Relaxed structures: SiTe2

The amount of Al in SiTe2 was varied, by putting it in place of one Si atom in cells of 72, 48 and 27 atoms. In each cell the atoms and the lattice relaxed.

SiTe2 (P-3m1), relaxed in HSE06+D3(BJ):
{"group": "P-3m1", "cell": {"a": 3.718, "c": 6.377}, "sites": [["Si", "1a", 0, 0, 0], ["Te", "2d", "1/3", "2/3", 0.2492]]}

Al substituting for Si in SiTe2 (P-3m1), 4.17% Al, relaxed in r2SCAN+D3(BJ):
{"group": "P-31m", "cell": {"a": 13.107, "c": 13.464}, "sites": [["Al", "1a", 0, 0, 0], ["Si", "1b", 0, 0, 0.5], ["Si", "2c", "1/3", "2/3", 0], ["Si", "2d", "1/3", "2/3", 0.5], ["Si", "3f", 0, 0.5, 0], ["Si", "3g", 0, 0.5, 0.5], ["Si", "6i", 0.1663, 0.3325, 0], ["Si", "6j", 0.1667, 0.3335, 0.5], ["Te", "6k", 0, 0.1666, 0.6191], ["Te", "6k", 0, 0.1703, 0.1208], ["Te", "6k", 0, 0.3335, 0.8804], ["Te", "6k", 0, 0.3339, 0.3811], ["Te", "12l", 0.1668, 0.5001, 0.6191], ["Te", "12l", 0.1676, 0.501, 0.1189]]}

Al substituting for Si in SiTe2 (P-3m1), 4.17% Al, relaxed in rVV10:
{"group": "P-31m", "cell": {"a": 13.314, "c": 13.434}, "sites": [["Al", "1a", 0, 0, 0], ["Si", "1b", 0, 0, 0.5], ["Si", "2c", "1/3", "2/3", 0], ["Si", "2d", "1/3", "2/3", 0.5], ["Si", "3f", 0, 0.5, 0], ["Si", "3g", 0, 0.5, 0.5], ["Si", "6i", 0.1664, 0.3328, 0], ["Si", "6j", 0.1667, 0.3333, 0.5], ["Te", "6k", 0, 0.1666, 0.6238], ["Te", "6k", 0, 0.1693, 0.1249], ["Te", "6k", 0, 0.3334, 0.8761], ["Te", "6k", 0, 0.334, 0.3766], ["Te", "12l", 0.1667, 0.5001, 0.6235], ["Te", "12l", 0.1673, 0.501, 0.1236]]}

Al substituting for Si in SiTe2 (P-3m1), 4.17% Al, relaxed in HSE06+D3(BJ):
{"group": "P-31m", "cell": {"a": 12.938, "c": 12.568}, "sites": [["Al", "1a", 0, 0, 0], ["Si", "1b", 0, 0, 0.5], ["Si", "2c", "1/3", "2/3", 0], ["Si", "2d", "1/3", "2/3", 0.5], ["Si", "3f", 0, 0.5, 0], ["Si", "3g", 0, 0.5, 0.5], ["Si", "6i", 0.1665, 0.333, 0], ["Si", "6j", 0.1668, 0.3336, 0.5], ["Te", "6k", 0, 0.1665, 0.6258], ["Te", "6k", 0, 0.1709, 0.1273], ["Te", "6k", 0, 0.3335, 0.8738], ["Te", "6k", 0, 0.3344, 0.375], ["Te", "12l", 0.167, 0.5001, 0.6258], ["Te", "12l", 0.1673, 0.501, 0.1253]]}

Al substituting for Si in SiTe2 (P-3m1), 6.25% Al, relaxed in r2SCAN+D3(BJ):
{"group": "C2/m", "cell": {"a": 18.789, "b": 15.076, "c": 13.135, "beta": 134.12}, "sites": [["Al", "2a", 0, 0, 0], ["Si", "2b", 0, 0.5, 0], ["Si", "2c", 0, 0, 0.5], ["Si", "2d", 0, 0.5, 0.5], ["Si", "4g", 0, 0.2493, 0], ["Si", "4h", 0, 0.2504, 0.5], ["Si", "8j", 0.0006, 0.1248, 0.7507], ["Si", "8j", 0.0006, 0.3749, 0.7509], ["Te", "4i", 0.1189, 0.5, 0.4519], ["Te", "4i", 0.119, 0, 0.4523], ["Te", "4i", 0.1195, 0.5, 0.9535], ["Te", "4i", 0.121, 0, 0.9509], ["Te", "8j", 0.1182, 0.25, 0.4522], ["Te", "8j", 0.1186, 0.3758, 0.2015], ["Te", "8j", 0.1191, 0.1258, 0.7012], ["Te", "8j", 0.1195, 0.3752, 0.7027], ["Te", "8j", 0.1199, 0.25, 0.9532], ["Te", "8j", 0.1206, 0.1277, 0.2061]]}

Al substituting for Si in SiTe2 (P-3m1), 6.25% Al, relaxed in rVV10:
{"group": "C2/m", "cell": {"a": 18.854, "b": 15.341, "c": 13.343, "beta": 134.59}, "sites": [["Al", "2a", 0, 0, 0], ["Si", "2b", 0, 0.5, 0], ["Si", "2c", 0, 0, 0.5], ["Si", "2d", 0, 0.5, 0.5], ["Si", "4g", 0, 0.2494, 0], ["Si", "4h", 0, 0.2504, 0.5], ["Si", "8j", 0.0011, 0.3749, 0.7513], ["Si", "8j", 0.0012, 0.125, 0.7511], ["Te", "4i", 0.1229, 0, 0.4554], ["Te", "4i", 0.123, 0.5, 0.4554], ["Te", "4i", 0.1242, 0.5, 0.9584], ["Te", "4i", 0.1255, 0, 0.9562], ["Te", "8j", 0.1224, 0.25, 0.4554], ["Te", "8j", 0.1229, 0.3757, 0.2057], ["Te", "8j", 0.1239, 0.1259, 0.7054], ["Te", "8j", 0.1243, 0.3752, 0.7068], ["Te", "8j", 0.1244, 0.1269, 0.2093], ["Te", "8j", 0.1245, 0.2499, 0.9578]]}

Al substituting for Si in SiTe2 (P-3m1), 6.25% Al, relaxed in HSE06+D3(BJ):
{"group": "C2/m", "cell": {"a": 18.056, "b": 14.908, "c": 12.681, "beta": 134.5}, "sites": [["Al", "2a", 0, 0, 0], ["Si", "2b", 0, 0.5, 0], ["Si", "2c", 0, 0, 0.5], ["Si", "2d", 0, 0.5, 0.5], ["Si", "4g", 0, 0.2495, 0], ["Si", "4h", 0, 0.2497, 0.5], ["Si", "8j", 0.2496, 0.3748, 0.2502], ["Si", "8j", 0.2499, 0.1249, 0.2508], ["Te", "4i", 0.1658, 0.5, 0.2912], ["Te", "4i", 0.1667, 0.5, 0.792], ["Te", "4i", 0.1668, 0, 0.7921], ["Te", "4i", 0.1708, 0, 0.2981], ["Te", "8j", 0.082, 0.3745, 0.4566], ["Te", "8j", 0.083, 0.3754, 0.9581], ["Te", "8j", 0.0832, 0.1246, 0.4574], ["Te", "8j", 0.0857, 0.1281, 0.9588], ["Te", "8j", 0.1665, 0.2504, 0.7905], ["Te", "8j", 0.1666, 0.2502, 0.2929]]}

Al substituting for Si in SiTe2 (P-3m1), 11.1% Al, relaxed in r2SCAN+D3(BJ):
{"group": "R-3m", "cell": {"a": 11.322, "c": 20.296}, "sites": [["Al", "3a", 0, 0, 0], ["Si", "6c", 0, 0, 0.3315], ["Si", "18f", 0, 0.3324, 0], ["Te", "18h", 0.1066, 0.5533, 0.7471], ["Te", "18h", 0.1101, 0.5551, 0.4138], ["Te", "18h", 0.1106, 0.2212, 0.4116]]}

Al substituting for Si in SiTe2 (P-3m1), 11.1% Al, relaxed in rVV10:
{"group": "R-3m", "cell": {"a": 11.519, "c": 20.159}, "sites": [["Al", "3a", 0, 0, 0], ["Si", "6c", 0, 0, 0.332], ["Si", "18f", 0, 0.3329, 0], ["Te", "18h", 0.1075, 0.5538, 0.7499], ["Te", "18h", 0.1102, 0.5551, 0.4167], ["Te", "18h", 0.1107, 0.2214, 0.4148]]}

Al substituting for Si in SiTe2 (P-3m1), 11.1% Al, relaxed in HSE06+D3(BJ):
{"group": "R-3m", "cell": {"a": 11.1, "c": 19.308}, "sites": [["Al", "3a", 0, 0, 0], ["Si", "6c", 0, 0, 0.3312], ["Si", "18f", 0, 0.3324, 0], ["Te", "18h", 0.1064, 0.5532, 0.751], ["Te", "18h", 0.1102, 0.5551, 0.4177], ["Te", "18h", 0.1103, 0.2205, 0.4153]]}
